Computed properties of InMgBi (P4/nmm)

InMgBi was derived from KMgBi (P4/nmm) by replacing K by In.

How was it computed?
We optimised the atoms and lattice with plane-wave r2SCAN in VASP, keeping the symmetry. For comparison we relaxed it with PBEsol (VASP), the machine-learned potential SevenNet-0 and MS2 (VASP).

Computing times, on virtual CPUs of a shared server
Method | k-points | One run
r2SCAN (VASP) | 7×7×4 | 1.8 min on 1 CPU
PBEsol (VASP) | 7×7×4 | 59 s on 1 CPU
MS2 (VASP) | 7×7×4 | 2 min on 1 CPU
SevenNet-0 | n/a | under 1 s on 1 CPU
One run is the wall time to compute the 6-atom cell from scratch, at fixed geometry with those k-points, plus any analysis of its bands, orbitals and charges, which differs between methods.

Where are the atoms?
Tetragonal, P4/nmm (No. 129, origin choice 1), with a = 4.921 Å, c = 7.112 Å
Mg 2a (0, 0, 0)
In 2c (0, 1/2, 0.306)
Bi 2c (1/2, 0, 0.252)

What does the calculation predict?
Property | r2SCAN | PBEsol | SevenNet-0 | MS2
Formation energy (eV/atom) | −0.139 | −0.119 | −0.099 | −0.104
Volume per atom (Å³) | 28.71 | 27.89 | 29.75 | 27.68
Bulk modulus (GPa) | n/a | 35 | n/a | n/a
Shear modulus (GPa) | n/a | 9 | n/a | n/a
Highest TO phonon at Γ (cm⁻¹) | n/a | 206 | 162 | n/a

It has no band gap in r2SCAN.

What is known of its stability?
At 0 K, PBEsol finds no imaginary vibration at the zone centre, though SevenNet-0 finds almost no stiffness against one strain.